Tetragonal Pt2AuCu3 from first principles

This crystal was derived from Pd2AuCu3 (P4/mmm) by replacing Pd by Pt.

We optimised the atoms and lattice with plane-wave r2SCAN in our DFT code, keeping the symmetry. For comparison we relaxed it with the hybrid HSE06 (our DFT code), PBEsol (our DFT code) and optPBE-vdW (VASP).

Computing times, on virtual CPUs of a shared AMD EPYC server
Method | k-points | One run
r2SCAN (our DFT code) | 12×12×4 | 48 s on 1 CPU
r2SCAN (GPAW) | 12×12×4 | not given
PBEsol (our DFT code) | 12×12×4 | 32 s on 1 CPU
optPBE-vdW (VASP) | 12×12×4 | not given
SCAN (GPAW) | 12×12×4 | not given
HSE06 (our DFT code) | 10×10×3 | 45 s on 4 CPUs
One run is the wall time to compute the 6-atom cell from scratch, at fixed geometry with those k-points, plus any analysis of its bands, orbitals and charges, which differs between methods.

HSE06 tends to make a metal's bands too wide and its moments too large, so a GGA is often nearer to measurement. optPBE-vdW is a nonlocal van der Waals functional whose exchange was fitted to molecular dimers. The density of states is a broadened average over interpolated bands, and can be 20% or more from the value at the Fermi level itself. A review of the runs doubts the density of states from r2SCAN (our DFT code), PBEsol (our DFT code), optPBE-vdW (VASP) and SCAN (GPAW), as the average over energy may be far from the value at the Fermi level itself, and can even change the other way.

The crystal is tetragonal (P4/mmm). Its primitive cell in POSCAR format:
Pt2AuCu3
1.0
3.0506 0 0
0 3.0506 0
0 0 8.8453
Cu Pt Au
3 2 1
Direct
0.5 0.5 0
0.5 0.5 0.3263
0.5 0.5 0.6737
0 0 0.1647
0 0 0.8353
0 0 0.5

Property | Method and value
Formation energy (eV/atom) | r2SCAN gives −0.126, HSE06 gives −0.158, PBEsol gives −0.097, optPBE-vdW gives −0.108
Volume per atom (Å³) | r2SCAN gives 13.72, HSE06 gives 13.87, PBEsol gives 13.47, optPBE-vdW gives 14.39
Bulk modulus (GPa) | HSE06 gives 176, PBEsol gives 207
Density of states at E_F (states/eV per atom) | r2SCAN gives 0.33, HSE06 gives 0.21, PBEsol gives 0.42, optPBE-vdW gives 0.36
Shear modulus (GPa) | PBEsol gives 45
Highest phonon at Γ (cm⁻¹) | r2SCAN gives 206, HSE06 gives 207, PBEsol gives 214, optPBE-vdW gives 192

It has no band gap in r2SCAN, and the states at the Fermi level are mainly Pt d and Cu d. It has none in HSE06 either. The machine-learned potential MACE-MPA-0 has no result, as it relaxes the crystal to another structure. The force field EAM has no result, as it relaxes the crystal to another structure.

At 0 K, r2SCAN finds no imaginary vibration at the zone centre, though optPBE-vdW finds almost no stiffness against one strain.